LuVS4 (P-6m2)

LuVS4 was built from ScVS4 (P-6m2; itself made from WSe2 by substitution) by replacing Sc by Lu.

Method
PBE+D3(BJ): plane-wave DFT (VASP), gave the structure
SCAN: meta-GGA DFT (GPAW), at the PBE+D3(BJ) geometry
PBE: all-electron DFT (FLEUR), at the PBE+D3(BJ) geometry

Computing times, on virtual CPUs of a shared server
Method | k-points | One run
PBE+D3(BJ) (VASP) | 14×14×3 | not given
PBE (FLEUR) | 14×14×3 | 10 min on 6 CPUs
SCAN (GPAW) | 14×14×3 | not given
One run is the wall time to compute the 6-atom cell from scratch, at fixed geometry with those k-points, plus any analysis of its bands, orbitals and charges, which differs between methods.

The density of states is a broadened average over interpolated bands, and can be 20% or more from the value at the Fermi level itself. The formation energy's elemental references include the S8 molecule. Bulk LuVS4 was computed with parallel spins. At its relaxed geometry under PBE+D3(BJ), one antiparallel start ends about 80 meV per magnetic atom higher, and no other order was tried.

Properties
Property | PBE+D3(BJ) | SCAN | PBE
Formation energy (eV/atom) | −0.969 | n/a | n/a
Spin moment per atom (μB) | 0.22 | 0.25 | 0.18
Volume per atom (Å³) | 19.34 | n/a | n/a
Density of states at E_F (states/eV per atom) | 0.78 | 0.56 | 0.85

It has no band gap in PBE+D3(BJ), and the states at the Fermi level are mainly S p and V d.

Structure
data_LuVS4
_symmetry_space_group_name_H-M 'P-6m2'
_symmetry_Int_Tables_number 187
_cell_length_a 3.365
_cell_length_b 3.365
_cell_length_c 11.828
_cell_angle_alpha 90
_cell_angle_beta 90
_cell_angle_gamma 120
loop_
_atom_site_label
_atom_site_fract_x
_atom_site_fract_y
_atom_site_fract_z
S1 0.3333 0.6667 0.3525
S2 0.6667 0.3333 0.1202
Lu1 0.6667 0.3333 0.5
V1 0.3333 0.6667 0